Relaxed structures: Fe2CoNi

Biaxial strain was applied to Fe2CoNi in the (110) plane. Positive strain is tensile. The atoms and the rest of the lattice relaxed, so that the only stress is the imposed one.

Fe2CoNi (P4/mmm), -1.5% biaxial strain in the (110) plane, spin-polarized, relaxed in PBEsol (VASP):
{"group": "Cmmm", "cell": {"a": 4.005, "b": 4.111, "c": 5.227}, "sites": [["Co", "2c", 0, 0.5, 0.5], ["Fe", "4k", 0, 0, 0.2504], ["Ni", "2b", 0, 0.5, 0]]}

Fe2CoNi (P4/mmm), -3% biaxial strain in the (110) plane, spin-polarized, relaxed in PBEsol (VASP):
{"group": "Cmmm", "cell": {"a": 3.944, "b": 4.154, "c": 5.147}, "sites": [["Co", "2c", 0, 0.5, 0.5], ["Fe", "4k", 0, 0, 0.2499], ["Ni", "2b", 0, 0.5, 0]]}

Fe2CoNi (P4/mmm), -4.5% biaxial strain in the (110) plane, spin-polarized, relaxed in PBEsol (VASP):
{"group": "Cmmm", "cell": {"a": 3.883, "b": 4.196, "c": 5.068}, "sites": [["Co", "2c", 0, 0.5, 0.5], ["Fe", "4k", 0, 0, 0.2496], ["Ni", "2b", 0, 0.5, 0]]}

Fe2CoNi (P4/mmm), -4.5% biaxial strain in the (110) plane, other dimensions held, spin-polarized, relaxed in PBEsol (VASP):
{"group": "Cmmm", "cell": {"a": 3.883, "b": 4.066, "c": 5.068}, "sites": [["Co", "2c", 0, 0.5, 0.5], ["Fe", "4k", 0, 0, 0.2499], ["Ni", "2b", 0, 0.5, 0]]}
